Relaxed structures: PtNiAl3

In PtNiAl3, every Pt atom was replaced by Cu or Ag. Each began in the structure of PtNiAl3, and the atoms and the lattice relaxed within its symmetry.

AgNiAl3 (P3m1), relaxed in PBEsol:
{"group": "P3m1", "cell": {"a": 4.166, "c": 5.089}, "sites": [["Ag", "1c", "2/3", "1/3", 0.1653], ["Al", "1a", 0, 0, 0.3803], ["Al", "1b", "1/3", "2/3", 0.9326], ["Al", "1c", "2/3", "1/3", 0.6623], ["Ni", "1a", 0, 0, 0.8596]]}

CuNiAl3 (P3m1), held on the lattice of PtNiAl3, relaxed in PBEsol:
{"group": "P3m1", "cell": {"a": 4.113, "c": 5.029}, "sites": [["Al", "1a", 0, 0, 0.3614], ["Al", "1b", "1/3", "2/3", 0.9696], ["Al", "1c", "2/3", "1/3", 0.655], ["Cu", "1c", "2/3", "1/3", 0.1531], ["Ni", "1a", 0, 0, 0.8609]]}
